Relaxed structures: TiMoCSn

Hydrostatic pressure was applied to TiMoCSn. The atoms and the lattice relaxed at each pressure.

TiMoCSn (Pmm2), unstable to distortion according to a learned potential, relaxed in PBEsol (VASP):
{"group": "Pmm2", "cell": {"a": 3.016, "b": 3.088, "c": 7.445}, "sites": [["C", "1d", 0.5, 0.5, 0.5233], ["Mo", "1b", 0, 0.5, 0.6929], ["Sn", "1c", 0.5, 0, 0.3054], ["Ti", "1a", 0, 0, 0.9784]]}

TiMoCSn (Pmm2), unstable to distortion according to a learned potential, relaxed in LDA (CP2K):
{"group": "Pmm2", "cell": {"a": 2.984, "b": 3.093, "c": 7.32}, "sites": [["C", "1d", 0.5, 0.5, 0.5208], ["Mo", "1b", 0, 0.5, 0.6954], ["Sn", "1c", 0.5, 0, 0.3065], ["Ti", "1a", 0, 0, 0.9772]]}

TiMoCSn (Pmm2), at 1.5 GPa, relaxed in PBEsol (VASP):
{"group": "Pmm2", "cell": {"a": 2.999, "b": 3.05, "c": 7.459}, "sites": [["C", "1d", 0.5, 0.5, 0.5229], ["Mo", "1b", 0, 0.5, 0.6928], ["Sn", "1c", 0.5, 0, 0.304], ["Ti", "1a", 0, 0, 0.9802]]}

TiMoCSn (Pmm2), at 1.5 GPa, relaxed in LDA (CP2K):
{"group": "Pmm2", "cell": {"a": 2.967, "b": 3.065, "c": 7.323}, "sites": [["C", "1d", 0.5, 0.5, 0.5205], ["Mo", "1b", 0, 0.5, 0.6957], ["Sn", "1c", 0.5, 0, 0.3055], ["Ti", "1a", 0, 0, 0.9783]]}

TiMoCSn (Pmm2), at 3 GPa, relaxed in PBEsol (VASP):
{"group": "Pmm2", "cell": {"a": 2.982, "b": 3.022, "c": 7.462}, "sites": [["C", "1d", 0.5, 0.5, 0.5225], ["Mo", "1b", 0, 0.5, 0.6931], ["Sn", "1c", 0.5, 0, 0.3031], ["Ti", "1a", 0, 0, 0.9813]]}

TiMoCSn (Pmm2), at 3 GPa, relaxed in LDA (CP2K):
{"group": "Pmm2", "cell": {"a": 2.952, "b": 3.037, "c": 7.33}, "sites": [["C", "1d", 0.5, 0.5, 0.5202], ["Mo", "1b", 0, 0.5, 0.6958], ["Sn", "1c", 0.5, 0, 0.3045], ["Ti", "1a", 0, 0, 0.9795]]}

TiMoCSn (Pmm2), at 6 GPa, relaxed in PBEsol (VASP):
{"group": "Pmm2", "cell": {"a": 2.95, "b": 2.98, "c": 7.456}, "sites": [["C", "1d", 0.5, 0.5, 0.5216], ["Mo", "1b", 0, 0.5, 0.694], ["Sn", "1c", 0.5, 0, 0.3017], ["Ti", "1a", 0, 0, 0.9827]]}

TiMoCSn (Pmm2), at 6 GPa, relaxed in LDA (CP2K):
{"group": "Pmm2", "cell": {"a": 2.923, "b": 2.985, "c": 7.343}, "sites": [["C", "1d", 0.5, 0.5, 0.5196], ["Mo", "1b", 0, 0.5, 0.696], ["Sn", "1c", 0.5, 0, 0.3027], ["Ti", "1a", 0, 0, 0.9816]]}
